Relaxed structures: In3P2Sb

One point defect at a time was put into In3P2Sb: P vacancy; Sb-on-P antisite. The perfect cell has 30 atoms. Its lattice was held, and the atoms relaxed.

A neutral P vacancy in In3P2Sb (I-4m2), 30-atom cell, relaxed in PBEsol (VASP):
29
Lattice="-4.311 -8.6221 0 8.6221 -4.311 0 -2.1555 6.4665 9.1237" pbc="T T T"
In -0.019 -8.645 0.031
In 4.33 -4.288 0.031
P 4.346 -10.642 1.238
P -0.035 -2.291 1.238
P 4.311 -2.156 1.439
P 0.056 -6.478 1.463
P 4.255 -6.455 1.463
In -2.178 -6.428 2.747
In -2.133 -2.194 2.747
In 2.089 -2.291 2.781
In 6.533 -2.02 2.781
In 2.156 -6.467 3.029
Sb -2.175 0.039 4.436
Sb 2.175 -0.039 4.436
Sb -2.156 -4.311 4.551
Sb 1.831 -8.684 4.773
Sb 2.48 -4.249 4.773
In 0 0 6.195
In 0.077 -4.358 6.253
In -4.388 -4.265 6.253
In 4.721 -3.95 6.768
In 3.901 -0.361 6.768
P -0.07 -2.152 7.631
P 0.07 2.152 7.631
P -4.289 -2.096 7.693
P 4.289 2.096 7.693
In 2.156 -1.94 8.892
In -2.156 1.94 8.892
In 2.156 -6.467 9.082

A neutral Sb-on-P antisite in In3P2Sb (I-4m2), 30-atom cell, relaxed in PBEsol (VASP):
30
Lattice="-4.311 -8.6221 0 8.6221 -4.311 0 -2.1555 6.4665 9.1237" pbc="T T T"
In -0.04 -8.623 0.008
In 4.351 -4.31 0.008
In 0 0 0.018
In 4.172 -8.612 0.083
In 0.139 -4.321 0.083
P 4.26 -10.784 1.436
P -0.002 -6.493 1.437
P 4.313 -6.44 1.437
P 4.311 -2.156 1.414
P 0.051 -2.149 1.436
In 2.156 -6.467 2.816
In -2.188 -6.433 2.797
In -2.124 -2.189 2.797
In 6.431 -2.177 2.852
In 2.191 -2.134 2.852
Sb 2.203 -8.612 4.539
Sb 2.108 -4.321 4.539
Sb -2.125 -0.051 4.536
Sb 2.125 0.051 4.536
Sb -2.156 -4.311 4.573
In 4.302 -4.525 6.179
In 4.32 0.214 6.179
In -4.305 -4.367 6.317
In -0.006 -4.255 6.317
In 0 0 6.309
Sb 4.311 -2.156 7.649
P -4.333 -2.233 7.723
P -0.063 -2.126 7.727
P 0.063 2.126 7.727
P 4.333 2.233 7.723
